Monoclinic MnFePt2Ni4 from first principles

The starting structure is that of Ni3Fe (Pm-3m), with 1/3 of the Ni replaced by Pt and 1/2 of the Fe replaced by Mn in one ordered arrangement.

Quantum ESPRESSO relaxed the cell in PBE, with GBRV 1.5 ultrasoft PBE pseudopotentials, cutoffs of 45 Ry for the orbitals and 360 Ry for the density, and Gaussian smearing of 0.1 eV. A copy was also relaxed with the machine-learned potential MACE-MPA-0.

Computing times, on virtual CPUs of a shared server
Method | k-points | One run
PBE (Quantum ESPRESSO) | 9×9×9 | 11 min on 16 CPUs
MACE-MPA-0 | n/a | under 1 s on 1 CPU
One run is the wall time to compute the 8-atom cell from scratch, at fixed geometry with those k-points, plus any analysis of its bands, orbitals and charges, which differs between methods.

The density of states is a broadened average over interpolated bands, and can be 20% or more from the value at the Fermi level itself. The formation energy's elemental references include antiferromagnetic fcc Mn. The spins were started parallel, and another order may lie lower.

The crystal is monoclinic (C2/m). Its primitive cell in JSON:
{"lattice_angstrom": [[-2.6043, -2.658, -3.6582], [-2.6043, 2.658, -3.6582], [5.2144, 0.0, 0.0009]], "species": ["Mn", "Fe", "Ni", "Ni", "Ni", "Ni", "Pt", "Pt"], "fractional": [[0.5, 0.5, 0.5], [0.0, 0.0, 0.0], [0.0, 0.0, 0.5], [0.0, 0.5, 0.5], [0.5, 0.0, 0.5], [0.5, 0.5, 0.0], [0.5, 0.0, 0.0], [0.0, 0.5, 0.0]]}

Property | PBE | MACE-MPA-0
Formation energy (eV/atom) | −0.189 | −0.174
Spin moment per atom (μB) | 1.22 | n/a
Volume per atom (Å³) | 12.67 | 12.75
Bulk modulus (GPa) | n/a | 208
Density of states at E_F (states/eV per atom) | 0.70 | n/a

It has no band gap in PBE.

At 0 K, MACE-MPA-0 finds no imaginary vibration in a supercell of 64 atoms.